Ag2CdSnSe4 (Ama2)

Ag2CdSnSe4 was built from Cu2CdSnSe4 (I-42m) by replacing Cu by Ag, then rearranging the Ag and Sn atoms into a pattern of space group Ama2.

Method
Structure relaxed by r2SCAN in the program VASP. Also run on that structure: the hybrid HSE06 (VASP). Relaxed separately: PBEsol (GPAW) and the machine-learned potential PET-OMat-S.

Computing times, on virtual CPUs of a shared Intel Xeon server
Method | k-points | One run
r2SCAN (VASP) | 4×4×4 | not given
PBEsol (GPAW) | 4×4×4 | 2.6 min on 6 CPUs
SCAN+rVV10 (VASP) | 4×4×4 | not given
HSE06 (VASP) | 4×4×4 | not given
PET-OMat-S | n/a | under 1 s on 1 CPU
One run is the wall time to compute the 16-atom cell from scratch, at fixed geometry with those k-points, plus any analysis of its bands, orbitals and charges, which differs between methods. HSE06 (VASP) takes its exact exchange from every second k-point along each axis.

HSE06 tends to make a metal's bands too wide and its moments too large, so a GGA is often nearer to measurement. The density of states is a broadened average over interpolated bands, and can be 20% or more from the value at the Fermi level itself.

Structure
The crystal is orthorhombic (Ama2). Its primitive cell in POSCAR format:
Ag2CdSnSe4
1.0
3.0227 -3.0245 -5.9737
3.0227 -3.0245 5.9737
-6.2742 -6.2704 0
Ag Sn Se Cd
4 2 8 2
Direct
0.4912 0.0088 0.25
0.4912 0.0088 0.75
0.4705 0.4908 0
0.0092 0.0295 0.5
0.0037 0.4963 0.75
0.0037 0.4963 0.25
0.8772 0.6249 0
0.3747 0.1001 0.5
0.3739 0.6245 0.252
0.8755 0.1261 0.752
0.3999 0.1253 0
0.8751 0.6228 0.5
0.3739 0.6245 0.748
0.8755 0.1261 0.248
0.0345 0.0296 0
0.4704 0.4655 0.5

Properties
Property | Method and value
Formation energy (eV/atom) | r2SCAN gives −0.323, PBEsol gives −0.218, PET-OMat-S gives −0.283
Volume per atom (Å³) | r2SCAN gives 28.32, PBEsol gives 27.32, PET-OMat-S gives 29.33
Bulk modulus (GPa) | PET-OMat-S gives 40
Density of states within 0.4 eV of E_F (states/eV per atom) | r2SCAN gives 0.32, HSE06 gives 0.21, PBEsol gives 0.34

It has no band gap in r2SCAN, and the states at the Fermi level are mainly Se p and Ag d. It has none in HSE06 either.

Stability
At 0 K, PET-OMat-S finds no imaginary vibration at the zone centre. In r2SCAN another ordering, of space group I-4, lies 95 meV/atom lower.